Relaxed structures: PbSnSSe

Films of PbSnSSe with (11-20) faces were cut to different thicknesses. Each has the bulk's composition, and bare surfaces. Indices refer to the conventional cell of the ordered crystal (P3m1). The in-plane lattice was held at the bulk's, and all atoms relaxed.

PbSnSSe (P3m1), relaxed in PBEsol (VASP):
{"group": "P3m1", "cell": {"a": 4.072, "c": 7.466}, "sites": [["Pb", "1c", "2/3", "1/3", 0.4893], ["S", "1a", 0, 0, 0.7044], ["Se", "1b", "1/3", "2/3", 0.1932], ["Sn", "1c", "2/3", "1/3", 0.9715]]}

The (11-20) surface of PbSnSSe (P3m1), 4.1 Å film, relaxed in PBEsol (VASP):
8
Lattice="7.4771 0 0 0 7.05 0 0 0 15.058" pbc="T T F"
Pb 3.806 5.507 6.586
Sn 0.201 6.225 6.631
Se 6.058 1.4 6.682
S 2.209 3.317 6.789
S 2.209 6.842 8.269
Sn 0.201 2.7 8.427
Se 6.058 4.925 8.376
Pb 3.806 1.982 8.472

The (11-20) surface of PbSnSSe (P3m1), 6.2 Å film, relaxed in PBEsol (VASP):
12
Lattice="7.4771 0 0 0 7.05 0 0 0 17.116" pbc="T T F"
Se 6.559 1.692 6.636
Pb 3.326 5.435 6.59
Sn 7.288 6.29 6.728
S 2.648 3.001 6.767
Pb 4.326 1.537 8.558
Sn 0.674 3.198 8.558
Se 5.423 5.094 8.558
S 1.714 6.687 8.558
S 2.648 3.001 10.349
Sn 7.288 6.29 10.388
Se 6.559 1.692 10.48
Pb 3.326 5.435 10.526

The (11-20) surface of PbSnSSe (P3m1), 8.2 Å film, relaxed in PBEsol (VASP):
16
Lattice="7.4771 0 0 0 7.05 0 0 0 19.174" pbc="T T F"
Pb 3.783 5.664 6.542
Se 6.06 1.23 6.584
Sn 0.222 6.109 6.622
S 2.201 3.476 6.754
Se 5.962 4.786 8.31
S 2.161 6.95 8.32
Pb 3.902 2.187 8.423
Sn 0.257 2.499 8.358
Pb 3.902 5.712 10.751
Sn 0.257 6.024 10.816
Se 5.962 1.261 10.864
S 2.161 3.425 10.854
S 2.201 7.001 12.42
Pb 3.783 2.139 12.632
Sn 0.222 2.584 12.553
Se 6.06 4.755 12.59
